Relaxed structures: Si

One point defect at a time was put into pure Si: Si vacancy (site 2 of 3); O interstitial. The perfect cell has 54 atoms. Its lattice was held, and the atoms relaxed.

A neutral Si vacancy (site 2 of 3) in Si (C2/m), 54-atom cell, spin-polarized, relaxed in r2SCAN:
53
Lattice="-8.9086 0 -6.2821 7.1773 -5.7609 -6.2874 -7.1773 -5.7609 6.2874" pbc="T T T"
Si -1.994 -5.761 -11.429
Si -5.364 -5.761 -8.751
Si -2.235 -7.667 -8.324
Si -2.235 -3.855 -8.324
Si 3.07 -5.761 -8.147
Si -3.338 -5.761 -7.491
Si -3.644 -5.761 -5.172
Si -3.8 -9.668 -5.081
Si -9.045 -7.667 -5.138
Si 1.645 -7.707 -5.12
Si -9.045 -3.854 -5.138
Si 1.645 -3.815 -5.12
Si -3.8 -1.854 -5.081
Si -10.13 -9.58 -4.305
Si -4.747 -7.656 -4.322
Si -10.13 -5.761 -4.285
Si 0.607 -5.761 -4.302
Si -4.747 -3.865 -4.322
Si -10.13 -1.942 -4.305
Si -7.04 -7.66 -3.874
Si -7.04 -3.862 -3.874
Si -1.757 -9.621 -3.818
Si 3.657 -7.697 -3.841
Si -1.684 -5.761 -3.844
Si 3.657 -3.825 -3.841
Si -1.757 -1.9 -3.818
Si -7.092 -9.639 -2.6
Si -7.092 -1.883 -2.6
Si -1.848 -7.676 -2.454
Si -1.848 -3.846 -2.454
Si -12.556 -7.685 -2.43
Si -7.213 -5.761 -2.427
Si -12.556 -3.837 -2.43
Si 1.224 -9.601 -1.983
Si -4.141 -7.668 -2.003
Si -9.508 -5.761 -1.973
Si 1.246 -5.761 -1.999
Si -4.141 -3.854 -2.003
Si 1.224 -1.92 -1.983
Si 0.152 -7.673 -1.171
Si 0.152 -3.848 -1.171
Si -5.218 -9.584 -1.147
Si -10.554 -7.691 -1.12
Si -5.22 -5.761 -1.146
Si -10.554 -3.83 -1.12
Si -5.218 -1.938 -1.147
Si -5.516 -5.761 1.173
Si -6.622 -7.665 2.004
Si -6.622 -3.857 2.004
Si -12.195 -5.761 2.248
Si -3.514 -5.761 2.465
Si -9.022 -5.761 3.881
Si -7.008 -5.761 5.153

A neutral Si vacancy (site 2 of 3) in Si (C2/m), 54-atom cell, spin-polarized, relaxed in PBEsol (doubtful):
53
Lattice="-8.8911 0 -6.2731 7.1605 -5.7487 -6.2745 -7.1605 -5.7487 6.2745" pbc="T T T"
Si -1.855 -5.749 -11.277
Si -5.361 -5.749 -8.75
Si -2.229 -7.656 -8.319
Si -2.229 -3.841 -8.319
Si 3.087 -5.749 -8.089
Si -3.338 -5.749 -7.501
Si -3.649 -5.749 -5.18
Si -3.782 -9.659 -5.059
Si -9.031 -7.652 -5.136
Si 1.614 -7.695 -5.126
Si -9.031 -3.845 -5.136
Si 1.614 -3.802 -5.126
Si -3.782 -1.838 -5.059
Si -10.114 -9.562 -4.302
Si -4.742 -7.645 -4.326
Si -10.111 -5.749 -4.281
Si 0.589 -5.749 -4.298
Si -4.742 -3.852 -4.326
Si -10.114 -1.935 -4.302
Si -7.033 -7.665 -3.872
Si 3.631 -7.671 -3.855
Si -7.033 -3.833 -3.872
Si 3.631 -3.826 -3.855
Si -1.755 -9.61 -3.785
Si -1.7 -5.749 -3.842
Si -1.755 -1.887 -3.785
Si -7.087 -9.731 -2.693
Si -7.087 -1.767 -2.693
Si -12.512 -7.679 -2.433
Si -1.854 -7.659 -2.447
Si -7.199 -5.749 -2.433
Si -12.512 -3.818 -2.433
Si -1.854 -3.839 -2.447
Si 1.232 -9.583 -1.974
Si -4.152 -7.659 -2.011
Si -9.49 -5.749 -1.975
Si 1.235 -5.749 -2.006
Si -4.152 -3.839 -2.011
Si 1.232 -1.914 -1.974
Si -5.246 -9.576 -1.174
Si 0.148 -7.658 -1.175
Si 0.148 -3.84 -1.175
Si -5.246 -1.921 -1.174
Si -10.519 -7.678 -1.111
Si -5.217 -5.749 -1.148
Si -10.519 -3.819 -1.111
Si -5.503 -5.749 1.172
Si -6.611 -7.641 2.014
Si -6.611 -3.857 2.014
Si -12.156 -5.749 2.281
Si -3.508 -5.749 2.464
Si -8.975 -5.749 3.937
Si -6.934 -5.749 5.227

A neutral O interstitial in Si (C2/m), 54-atom cell, relaxed in r2SCAN:
55
Lattice="-8.9086 0 -6.2821 7.1773 -5.7609 -6.2874 -7.1773 -5.7609 6.2874" pbc="T T T"
Si -1.889 -5.762 -11.447
Si 0.104 -5.761 -10.164
Si -5.354 -5.788 -8.785
Si -2.363 -7.687 -8.322
Si 3.02 -5.782 -8.294
Si -2.318 -3.844 -8.309
Si -3.391 -5.76 -7.465
Si -9.066 -7.687 -5.159
Si -9.036 -3.844 -5.172
Si 1.669 -3.844 -5.152
Si -3.709 -9.605 -5.147
Si 1.633 -7.682 -5.133
Si -3.683 -5.758 -5.139
Si -3.683 -1.931 -5.139
Si -10.136 -5.755 -4.354
Si -10.136 -1.934 -4.354
Si -10.137 -9.605 -4.326
Si -4.773 -7.676 -4.317
Si 0.606 -5.759 -4.291
Si -4.752 -3.844 -4.287
Si -7.073 -7.689 -3.876
Si 3.663 -7.698 -3.897
Si -7.061 -3.844 -3.856
Si 3.661 -3.844 -3.862
Si -1.728 -9.605 -3.836
Si -1.687 -5.763 -3.845
Si -1.687 -1.926 -3.845
Si -7.204 -9.605 -2.484
Si -12.531 -7.662 -2.497
Si -1.856 -7.673 -2.459
Si -7.268 -5.782 -2.495
Si -12.58 -3.844 -2.49
Si -1.606 -3.844 -2.455
Si -7.268 -1.907 -2.495
Si 1.216 -9.605 -2.017
Si -4.157 -7.667 -2.007
Si -9.54 -5.763 -2.034
Si 1.292 -5.795 -2.004
Si 1.292 -1.894 -2.004
Si -4.404 -3.844 -1.911
O -2.845 -3.844 -1.361
Si -5.213 -9.605 -1.186
Si -10.569 -7.69 -1.177
Si 0.15 -7.683 -1.185
Si -5.352 -5.821 -1.155
Si -10.597 -3.844 -1.183
Si 0.344 -3.844 -1.174
Si -5.352 -1.868 -1.155
Si -5.544 -5.768 1.155
Si -6.571 -7.69 1.996
Si -11.951 -5.773 1.97
Si -6.616 -3.844 1.977
Si -3.514 -5.751 2.39
Si -9.033 -5.777 3.828
Si -7.027 -5.766 5.102

A neutral O interstitial in Si (C2/m), 54-atom cell, relaxed in PBEsol:
55
Lattice="-8.8911 0 -6.2731 7.1605 -5.7487 -6.2745 -7.1605 -5.7487 6.2745" pbc="T T T"
Si -1.891 -5.749 -11.427
Si 0.097 -5.748 -10.148
Si -5.338 -5.779 -8.773
Si -2.361 -7.671 -8.312
Si 3.013 -5.769 -8.282
Si -2.312 -3.836 -8.3
Si -3.383 -5.747 -7.454
Si -9.051 -7.672 -5.152
Si -9.013 -3.836 -5.165
Si -3.706 -9.585 -5.139
Si 1.624 -7.664 -5.121
Si -3.677 -5.748 -5.133
Si 1.66 -3.836 -5.143
Si -3.677 -1.925 -5.133
Si -10.122 -9.585 -4.32
Si -4.766 -7.66 -4.31
Si -10.115 -5.741 -4.349
Si 0.599 -5.744 -4.277
Si -4.734 -3.836 -4.276
Si -10.115 -1.932 -4.349
Si -7.063 -7.673 -3.874
Si 3.652 -7.684 -3.893
Si -7.041 -3.836 -3.851
Si 3.645 -3.836 -3.854
Si -1.732 -9.585 -3.831
Si -1.693 -5.75 -3.836
Si -1.693 -1.923 -3.836
Si -7.184 -9.585 -2.484
Si -1.85 -7.658 -2.457
Si -12.498 -7.643 -2.499
Si -7.251 -5.769 -2.496
Si -12.551 -3.836 -2.49
Si -7.251 -1.904 -2.496
Si -1.604 -3.836 -2.445
Si 1.213 -9.585 -2.017
Si -4.147 -7.652 -2.007
Si 1.293 -5.786 -2.001
Si -9.522 -5.75 -2.037
Si 1.293 -1.887 -2.001
Si -4.391 -3.836 -1.905
O -2.831 -3.836 -1.321
Si -5.2 -9.585 -1.188
Si -10.543 -7.674 -1.18
Si 0.15 -7.668 -1.185
Si -5.341 -5.814 -1.154
Si -10.575 -3.836 -1.185
Si 0.352 -3.836 -1.173
Si -5.341 -1.859 -1.154
Si -5.537 -5.757 1.154
Si -6.561 -7.677 1.997
Si -11.927 -5.761 1.964
Si -6.605 -3.836 1.972
Si -3.509 -5.737 2.382
Si -9.01 -5.763 3.818
Si -7.011 -5.754 5.089
